Relaxed structures: CdSe

In CdSe, one Se atom in 16 was replaced by Br, I or Bi. All runs used one cell of 32 atoms, in which the atoms and the lattice relaxed.

CdSe (Fm-3m), relaxed in BEEF-vdW (VASP):
{"group": "Fm-3m", "cell": {"a": 5.795}, "sites": [["Cd", "4a", 0, 0, 0], ["Se", "4b", 0, 0, 0.5]]}

Br substituting for Se in CdSe (Fm-3m), 1 in 16, relaxed in r2SCAN (our DFT code):
{"group": "Im-3m", "cell": {"a": 11.407}, "sites": [["Br", "2a", 0, 0, 0], ["Cd", "8c", 0.25, 0.25, 0.25], ["Cd", "12d", 0, 0.25, 0.5], ["Cd", "12e", 0, 0, 0.2599], ["Se", "6b", 0, 0, 0.5], ["Se", "24h", 0, 0.2481, 0.2481]]}

Br substituting for Se in CdSe (Fm-3m), 1 in 16, relaxed in PBEsol (our DFT code):
{"group": "Im-3m", "cell": {"a": 11.291}, "sites": [["Br", "2a", 0, 0, 0], ["Cd", "8c", 0.25, 0.25, 0.25], ["Cd", "12d", 0, 0.25, 0.5], ["Cd", "12e", 0, 0, 0.2593], ["Se", "6b", 0, 0, 0.5], ["Se", "24h", 0, 0.2481, 0.2481]]}

Br substituting for Se in CdSe (Fm-3m), 1 in 16, relaxed in BEEF-vdW (VASP):
{"group": "Im-3m", "cell": {"a": 11.627}, "sites": [["Br", "2a", 0, 0, 0], ["Cd", "8c", 0.25, 0.25, 0.25], ["Cd", "12d", 0, 0.25, 0.5], ["Cd", "12e", 0, 0, 0.26], ["Se", "6b", 0, 0, 0.5], ["Se", "24h", 0, 0.248, 0.248]]}

Br substituting for Se in CdSe (Fm-3m), 1 in 16, relaxed in HSE06 (our DFT code):
{"group": "Im-3m", "cell": {"a": 11.411}, "sites": [["Br", "2a", 0, 0, 0], ["Cd", "8c", 0.25, 0.25, 0.25], ["Cd", "12d", 0, 0.25, 0.5], ["Cd", "12e", 0, 0, 0.2602], ["Se", "6b", 0, 0, 0.5], ["Se", "24h", 0, 0.248, 0.248]]}

I substituting for Se in CdSe (Fm-3m), 1 in 16, relaxed in r2SCAN (our DFT code):
{"group": "Im-3m", "cell": {"a": 11.451}, "sites": [["Cd", "8c", 0.25, 0.25, 0.25], ["Cd", "12d", 0, 0.25, 0.5], ["Cd", "12e", 0, 0, 0.2645], ["I", "2a", 0, 0, 0], ["Se", "6b", 0, 0, 0.5], ["Se", "24h", 0, 0.2494, 0.2494]]}

I substituting for Se in CdSe (Fm-3m), 1 in 16, relaxed in PBEsol (our DFT code):
{"group": "Im-3m", "cell": {"a": 11.332}, "sites": [["Cd", "8c", 0.25, 0.25, 0.25], ["Cd", "12d", 0, 0.25, 0.5], ["Cd", "12e", 0, 0, 0.2638], ["I", "2a", 0, 0, 0], ["Se", "6b", 0, 0, 0.5], ["Se", "24h", 0, 0.2493, 0.2493]]}

I substituting for Se in CdSe (Fm-3m), 1 in 16, relaxed in BEEF-vdW (VASP):
{"group": "Im-3m", "cell": {"a": 11.674}, "sites": [["Cd", "8c", 0.25, 0.25, 0.25], ["Cd", "12d", 0, 0.25, 0.5], ["Cd", "12e", 0, 0, 0.2645], ["I", "2a", 0, 0, 0], ["Se", "6b", 0, 0, 0.5], ["Se", "24h", 0, 0.2492, 0.2492]]}

I substituting for Se in CdSe (Fm-3m), 1 in 16, relaxed in HSE06 (our DFT code):
{"group": "Im-3m", "cell": {"a": 11.453}, "sites": [["Cd", "8c", 0.25, 0.25, 0.25], ["Cd", "12d", 0, 0.25, 0.5], ["Cd", "12e", 0, 0, 0.2646], ["I", "2a", 0, 0, 0], ["Se", "6b", 0, 0, 0.5], ["Se", "24h", 0, 0.2492, 0.2492]]}

Bi substituting for Se in CdSe (Fm-3m), 1 in 16, relaxed in r2SCAN (our DFT code):
32
Lattice="5.7188 -5.7188 5.7187 5.7419 5.7307 -5.7299 5.7307 5.7419 5.7299" pbc="T T T"
Se 8.606 2.937 -2.861
Cd 8.552 5.6 -2.915
Bi 8.745 8.456 -2.725
Se 8.591 0.115 -0.052
Se 5.685 2.875 -0.113
Cd 5.716 0.013 -0.013
Cd 8.6 2.879 0.001
Se 11.504 2.882 0.034
Cd 11.452 5.749 -0.016
Se 8.599 5.644 0.088
Se 11.557 8.602 0.088
Se 5.815 -0.086 2.85
Se 11.344 0.056 2.848
Cd 5.859 2.918 2.815
Se 8.608 8.593 2.795
Cd 5.727 -2.851 2.86
Cd 8.579 0.001 2.86
Se 8.522 2.864 2.869
Cd 11.362 2.881 2.851
Cd 8.6 5.731 2.853
Se 11.506 5.695 2.863
Cd 14.32 5.839 2.851
Cd 11.469 8.601 2.853
Cd 8.578 -2.849 5.624
Se 8.584 5.785 5.617
Cd 11.444 0.024 5.707
Cd 8.58 2.871 5.731
Se 11.344 2.879 5.678
Cd 17.177 5.757 5.707
Se 8.577 -0.033 5.764
Cd 14.271 2.93 5.85
Se 11.403 0.126 8.578

Bi substituting for Se in CdSe (Fm-3m), 1 in 16, relaxed in PBEsol (our DFT code):
32
Lattice="5.6718 -5.6718 5.672 5.6652 5.6687 -5.6686 5.6687 5.6652 5.6686" pbc="T T T"
Cd 8.462 5.514 -2.869
Se 8.511 2.875 -2.82
Bi 8.627 8.366 -2.703
Se 5.615 2.84 -0.089
Cd 5.65 0.009 -0.007
Se 8.488 0.083 -0.047
Cd 8.5 2.833 0.013
Se 11.366 2.837 0.035
Cd 11.313 5.68 -0.017
Se 8.489 5.583 0.08
Se 11.411 8.504 0.08
Cd 5.678 -2.835 2.838
Se 5.745 -0.086 2.826
Cd 8.494 -0.019 2.838
Se 11.244 0.041 2.826
Se 8.453 2.814 2.849
Cd 11.24 2.842 2.821
Cd 5.814 2.863 2.8
Cd 8.5 5.649 2.83
Se 11.365 5.628 2.827
Cd 14.152 5.753 2.821
Se 8.51 8.483 2.788
Cd 11.344 8.493 2.83
Cd 8.486 -2.827 5.578
Se 11.244 2.836 5.622
Se 8.488 5.71 5.579
Se 8.491 -0.041 5.704
Cd 11.327 0.006 5.657
Cd 8.495 2.825 5.682
Cd 16.987 5.666 5.657
Cd 14.134 2.859 5.821
Se 11.287 0.08 8.495
